Relaxed structures: BiInO3

Films of BiInO3 with (11-20) faces were cut to different thicknesses. Each has the bulk's composition, and bare surfaces. Indices refer to the conventional cell of the ordered crystal (R3c). The in-plane lattice was held at the bulk's, and all atoms relaxed.

BiInO3 (R3c), relaxed in HSE06:
{"group": "R3c", "cell": {"a": 5.862, "c": 14.76}, "sites": [["Bi", "6a", 0, 0, 0.0046], ["In", "6a", 0, 0, 0.2168], ["O", "18b", 0.0986, 0.368, 0.2749]]}

BiInO3 (R3c), relaxed in r2SCAN+D3(BJ):
{"group": "R3c", "cell": {"a": 5.843, "c": 14.486}, "sites": [["Bi", "6a", 0, 0, 0.001], ["In", "6a", 0, 0, 0.2824], ["O", "18b", 0.0346, 0.4243, 0.0569]]}

The (11-20) surface of BiInO3 (R3c), 8.8 Å film, relaxed in HSE06:
30
Lattice="8.3697 -0.0313 0 -0.1316 5.971 0 0 0 21.4824" pbc="T T F"
O 2.253 3.73 6.752
O 6.824 1.482 7.032
O 4.55 5.068 7.354
Bi 4.032 3.039 7.562
Bi 8.192 2.679 7.944
In 2.257 5.428 7.928
In 6.409 5.669 7.973
O 0.205 5.598 8.331
O 6.562 3.623 8.995
O 3.122 1.031 9.08
O 3.041 3.923 9.352
O 6.341 0.505 9.925
O 0.28 2.063 10.063
In 2.329 2.475 10.652
Bi -0.118 5.874 10.704
In 6.514 2.459 10.831
Bi 4.067 5.859 10.778
O 4.465 2.047 11.42
O 2.156 0.521 11.557
O 7.226 3.907 12.13
O 7.307 1.015 12.403
O 2.377 3.639 12.488
O 4.389 5.582 13.151
Bi 4.007 2.695 13.539
In 2.225 5.684 13.509
In 6.442 5.412 13.555
Bi 8.217 3.024 13.921
O 0.365 5.084 14.128
O 2.639 1.498 14.45
O 6.437 3.714 14.73

The (11-20) surface of BiInO3 (R3c), 8.8 Å film, relaxed in PBEsol:
30
Lattice="8.3088 0.0001 0 -0.1084 5.9124 0 0 0 21.4824" pbc="T T F"
O 6.68 1.594 6.973
O 2.228 3.451 6.972
O 4.465 5.034 7.245
Bi 4.189 2.923 7.693
Bi 8.172 2.836 7.868
In 2.33 5.327 7.907
In 6.324 5.718 7.903
O 0.203 5.326 8.173
O 6.376 3.682 8.961
O 3.143 1.026 9.122
O 3.169 3.982 9.478
O 6.262 0.56 9.889
O 0.296 2.134 9.976
In 2.313 2.507 10.69
Bi -0.087 5.786 10.672
In 6.467 2.507 10.792
Bi 4.067 5.786 10.81
O 4.45 2.134 11.507
O 2.107 0.56 11.593
O 7.324 3.983 12.004
O 7.297 1.026 12.361
O 2.221 3.682 12.522
O 4.358 5.326 13.31
Bi 4.018 2.836 13.614
In 6.485 5.327 13.575
In 2.169 5.718 13.58
Bi 0.035 2.923 13.789
O 0.31 5.034 14.237
O 2.526 1.594 14.509
O 6.383 3.451 14.51

The (11-20) surface of BiInO3 (R3c), 8.8 Å film, relaxed in r2SCAN:
30
Lattice="8.3393 0.0078 0 -0.1034 5.9304 0 0 0 21.4824" pbc="T T F"
O 2.257 3.586 6.836
O 6.778 1.544 6.993
O 4.507 5.07 7.31
Bi 4.106 2.977 7.618
Bi 8.188 2.766 7.902
In 2.311 5.386 7.899
In 6.385 5.69 7.934
O 0.23 5.469 8.254
O 6.487 3.669 8.97
O 3.125 1.047 9.101
O 3.102 3.956 9.408
O 6.306 0.551 9.899
O 0.288 2.091 10.023
In 2.324 2.493 10.672
Bi -0.077 5.805 10.691
In 6.493 2.497 10.811
Bi 4.093 5.809 10.791
O 4.457 2.095 11.46
O 2.136 0.548 11.584
O 7.272 3.96 12.075
O 7.295 1.051 12.381
O 2.318 3.665 12.512
O 4.399 5.473 13.229
In 2.215 5.686 13.549
Bi 4.018 2.762 13.581
In 6.481 5.39 13.583
Bi 8.276 2.981 13.864
O 0.337 5.066 14.172
O 2.608 1.54 14.489
O 6.427 3.59 14.646

The (11-20) surface of BiInO3 (R3c), 8.8 Å film, relaxed in r2SCAN+D3(BJ):
30
Lattice="8.297 0.0292 0 -0.0876 5.8898 0 0 0 21.4824" pbc="T T F"
O 2.26 3.512 6.863
O 6.711 1.592 6.982
O 4.489 5.042 7.283
Bi 4.134 2.943 7.642
Bi 8.165 2.785 7.893
In 2.32 5.344 7.882
In 6.358 5.69 7.913
O 0.236 5.414 8.189
O 6.45 3.683 8.974
O 3.122 1.029 9.122
O 3.112 3.952 9.421
O 6.266 0.571 9.883
O 0.292 2.088 10.015
In 2.314 2.492 10.68
Bi -0.065 5.752 10.694
In 6.463 2.507 10.802
Bi 4.083 5.767 10.788
O 4.441 2.103 11.467
O 2.117 0.556 11.599
O 7.261 3.966 12.061
O 7.271 1.043 12.361
O 2.302 3.668 12.509
O 4.384 5.428 13.294
Bi 4.017 2.771 13.59
In 6.469 5.359 13.6
In 2.21 5.675 13.57
Bi -0.015 2.928 13.841
O 0.34 5.028 14.199
O 2.562 1.578 14.501
O 6.409 3.527 14.62

The (11-20) surface of BiInO3 (R3c), 11.7 Å film, relaxed in HSE06:
40
Lattice="8.3697 -0.0313 0 -0.1316 5.971 0 0 0 24.4009" pbc="T T F"
O 2.282 3.69 6.774
O 6.838 1.531 6.998
O 4.519 5.105 7.396
Bi 4.059 3.062 7.649
Bi 8.213 2.737 7.927
In 2.226 5.407 7.919
In 6.411 5.715 7.923
O 0.173 5.517 8.255
O 6.545 3.651 8.941
O 3.004 0.993 9.149
O 3.011 3.947 9.399
O 6.401 0.524 9.887
O 0.293 2.128 10.068
In 2.331 2.483 10.729
Bi 4.038 5.929 10.746
Bi 8.22 5.878 10.693
In 6.499 2.541 10.776
O 4.493 2.098 11.288
O 2.245 0.536 11.813
O 7.23 4.066 12.059
O 7.295 1.081 12.342
O 2.18 3.521 12.588
O 4.427 5.084 13.112
In 6.433 5.527 13.625
Bi 4.104 2.944 13.655
Bi 8.286 2.892 13.708
In 2.265 5.468 13.672
O 0.228 5.114 14.333
O 6.335 3.51 14.514
O 3.076 0.962 15.002
O 2.938 3.979 15.252
O 6.61 0.665 15.46
O 0.239 2.531 16.146
In 2.291 2.422 16.482
In 6.477 2.729 16.478
Bi 8.147 5.723 16.474
Bi 4.124 0.077 16.752
O 4.585 2.119 17.005
O 6.772 4.516 17.403
O 2.348 0.705 17.627

The (11-20) surface of BiInO3 (R3c), 11.7 Å film, relaxed in PBEsol:
40
Lattice="8.3088 0.0001 0 -0.1084 5.9124 0 0 0 24.4009" pbc="T T F"
O 2.238 3.488 6.91
O 6.695 1.627 6.972
O 4.455 5.062 7.313
Bi 4.141 2.948 7.731
Bi 8.191 2.835 7.889
In 2.292 5.339 7.888
In 6.338 5.74 7.891
O 0.182 5.324 8.156
O 6.41 3.708 8.954
O 3.014 1.037 9.114
O 3.075 3.977 9.479
O 6.329 0.578 9.881
O 0.299 2.155 10.034
In 2.324 2.468 10.735
Bi -0.081 5.822 10.682
Bi 4.085 5.816 10.745
In 6.467 2.574 10.769
O 4.463 2.126 11.358
O 2.159 0.501 11.767
O 7.25 4.088 12.069
O 7.304 1.132 12.332
O 2.105 3.457 12.633
O 4.408 5.082 13.043
In 6.413 5.53 13.631
Bi -0.027 2.866 13.719
Bi 4.139 2.86 13.656
In 2.269 5.424 13.666
O 0.245 5.111 14.367
O 6.275 3.535 14.52
O 3.129 1.021 14.922
O 2.96 3.993 15.287
O 6.465 0.752 15.447
O 0.236 2.367 16.245
In 2.346 2.383 16.513
In 6.393 2.784 16.51
Bi 8.137 5.791 16.512
Bi 4.087 5.904 16.67
O 4.509 2.106 17.088
O 6.641 4.583 17.429
O 2.293 0.532 17.491

The (11-20) surface of BiInO3 (R3c), 11.7 Å film, relaxed in r2SCAN:
40
Lattice="8.3393 0.0078 0 -0.1034 5.9304 0 0 0 24.4009" pbc="T T F"
O 2.274 3.578 6.821
O 6.758 1.589 6.98
O 4.487 5.09 7.365
Bi 4.094 2.994 7.686
Bi 8.211 2.765 7.896
In 2.278 5.381 7.882
In 6.392 5.716 7.898
O 0.208 5.48 8.187
O 6.522 3.704 8.943
O 3.01 1.033 9.13
O 3.032 3.971 9.431
O 6.367 0.569 9.871
O 0.297 2.13 10.052
In 2.329 2.482 10.733
Bi -0.087 5.837 10.677
Bi 4.088 5.867 10.737
In 6.494 2.567 10.773
O 4.482 2.127 11.317
O 2.2 0.532 11.79
O 7.247 4.081 12.07
O 7.299 1.116 12.331
O 2.148 3.497 12.611
O 4.431 5.092 13.084
In 6.442 5.532 13.628
Bi -0.035 2.872 13.724
Bi 4.139 2.902 13.664
In 2.277 5.447 13.667
O 0.245 5.095 14.349
O 6.315 3.534 14.53
O 3.084 1.006 14.969
O 2.959 3.998 15.271
O 6.574 0.738 15.458
O 0.26 2.515 16.214
In 2.33 2.416 16.519
In 6.444 2.751 16.503
Bi 8.159 5.73 16.505
Bi 4.146 0.029 16.715
O 4.538 2.125 17.036
O 6.707 4.554 17.421
O 2.326 0.613 17.58

The (11-20) surface of BiInO3 (R3c), 11.7 Å film, relaxed in r2SCAN+D3(BJ):
40
Lattice="8.297 0.0292 0 -0.0876 5.8898 0 0 0 24.4009" pbc="T T F"
O 2.28 3.521 6.838
O 6.706 1.636 6.977
O 4.472 5.067 7.351
Bi 4.108 2.96 7.709
Bi 8.188 2.793 7.9
In 2.291 5.35 7.865
In 6.367 5.717 7.887
O 0.216 5.412 8.142
O 6.488 3.718 8.962
O 2.999 1.035 9.13
O 3.027 3.965 9.443
O 6.331 0.591 9.864
O 0.301 2.116 10.053
In 2.32 2.473 10.737
Bi -0.064 5.786 10.677
Bi 4.089 5.816 10.733
In 6.463 2.572 10.774
O 4.459 2.127 11.327
O 2.172 0.522 11.78
O 7.234 4.066 12.081
O 7.277 1.122 12.32
O 2.128 3.467 12.621
O 4.415 5.072 13.074
In 6.42 5.517 13.627
Bi -0.02 2.841 13.724
Bi 4.133 2.871 13.668
In 2.277 5.418 13.663
O 0.258 5.061 14.348
O 6.287 3.536 14.537
O 3.071 1.02 14.958
O 2.955 3.98 15.271
O 6.532 0.773 15.439
O 0.26 2.467 16.259
In 2.335 2.405 16.536
In 6.411 2.772 16.514
Bi 8.144 5.737 16.501
Bi 4.151 0.015 16.692
O 4.516 2.122 17.049
O 6.663 4.581 17.424
O 2.324 0.576 17.563
